Tetragonal BaSrCa2As2O from first principles

BaSrCa2As2O was derived from BaSrCa2Sb2O (I4mm) by replacing Sb by As.

How was it computed?
Structure relaxed by HSE06 in the program VASP. Also run on that structure: SCAN (VASP). Relaxed separately: r2SCAN (VASP) and the machine-learned potential SevenNet-l3i5.

Computing times, on virtual CPUs of a shared Intel Xeon server
Method | k-points | One run
HSE06 (VASP) | 3×3×3 | 9.6 min on 2 CPUs
r2SCAN (VASP) | 6×6×6 | 4.8 min on 1 CPU
SCAN (VASP) | 6×6×6 | 5.5 min on 1 CPU
DSH (VASP) | 3×3×3 | 6.3 min on 2 CPUs
SevenNet-l3i5 | n/a | under 1 s on 1 CPU
One run is the wall time to compute the 7-atom cell from scratch, at fixed geometry with those k-points, plus any analysis of its bands, orbitals and charges, which differs between methods. One run of DSH (VASP) leaves out the run for its permittivity. Semilocal runs correct the energies, forces and stresses of HSE06 (VASP) for a coarse k-mesh, and a single run's time leaves them out.

The HSE06 k-mesh is coarse, which can put its gap about 0.05 eV off.

What does the calculation predict?
Property | HSE06 | r2SCAN | SevenNet-l3i5 | SCAN
Band gap (eV) | 1.46 | 1.13 | n/a | 1.12
Formation energy (eV/atom) | −1.858 | −1.981 | −1.733 | n/a
Volume per atom (Å³) | 25.86 | 25.92 | 26.24 | n/a
Bulk modulus (GPa) | n/a | n/a | 46 | n/a
Harmonic-mean electron mass (m_e) | 0.262 | 0.257 | n/a | 0.256
Harmonic-mean hole mass (m_e) | 0.32 | 0.32 | n/a | 0.32

In HSE06 the gap is direct. AK13 in the program VASP disagrees on the harmonic-mean electron mass, giving 0.382 m_e. PBEsol in the program VASP disagrees on the band gap, giving 0.64 eV.

What is known of its stability?
At 0 K, SevenNet-l3i5 finds no imaginary vibration in a supercell of 56 atoms.

Where are the atoms?
The crystal is tetragonal (I4mm). Its primitive cell in fractional coordinates:
a, b, c = 4.667, 4.667, 8.942 Å; α, β, γ = 105.13°, 74.87°, 90°
O 0.1798 0.8202 0.6404
Ca 0.6725 0.8275 0.6549
Ca 0.1725 0.3275 0.6549
Sr 0.3362 0.6638 0.3277
As 0.5433 0.4567 0.9135
As 0.7998 0.2002 0.4004
Ba 0.9977 0.0023 0.0046

Sr has 5 As at 3.35 to 3.44 and 1 O at 2.60 Å.